GaB4As3P2 (R3m)

This crystal was modelled from AlB4N3P2 (R3m; itself made from BN by substitution) by replacing Al by Ga, then replacing N by As.

Method
We optimised the atoms and lattice with plane-wave r2SCAN in VASP, keeping the symmetry. For comparison we relaxed it with PBEsol (VASP) and the machine-learned potential PET-OMat-S.

Computing times, on virtual CPUs of a shared Intel Xeon server
Method | k-points | One run
r2SCAN (VASP) | 11×11×11 | 2.3 min on 6 CPUs
PBEsol (VASP) | 11×11×11 | 3.2 min on 2 CPUs
mTASK (VASP) | 11×11×11 | 3.4 min on 4 CPUs
HSE06 (VASP) | 10×10×10 | 3 h on 16 CPUs
PET-OMat-S | n/a | under 1 s on 1 CPU
One run is the wall time to compute the 10-atom cell from scratch, at fixed geometry with those k-points, plus any analysis of its bands, orbitals and charges, which differs between methods. HSE06 (VASP) takes its exact exchange from every second k-point along each axis.

The formation energy's elemental references include orthorhombic P. The density of states is a broadened average over interpolated bands, and can be 20% or more from the value at the Fermi level itself.

Structure
The crystal is trigonal (R3m). Its primitive cell in extended XYZ format, in Å:
10
Lattice="3.4161 0 0 -1.7081 -2.9584 0 0 1.9723 -14.255" pbc="T T T"
B 1.708 -0.986 -13.965
B 1.708 -0.986 -6.058
B 0 0 -8.626
B 1.708 0.986 -11.2
As 0 -1.972 -0.395
As 1.708 -0.986 -3.979
As 1.708 -0.986 -11.891
Ga 0 -1.972 -2.817
P 0 0 -6.661
P 1.708 0.986 -9.247

Stability
At 0 K, PET-OMat-S finds no imaginary vibration in a supercell of 40 atoms.

Properties
Formation energy (eV/atom): r2SCAN gives −0.127, PBEsol gives −0.060, PET-OMat-S gives −0.054
Volume per atom (Å³): r2SCAN gives 14.41, PBEsol gives 14.25, PET-OMat-S gives 14.58
Bulk modulus (GPa): PET-OMat-S gives 115
Density of states at E_F (states/eV per atom): r2SCAN gives 0.09, PBEsol gives 0.13

It has no band gap in r2SCAN. It has none in HSE06 either.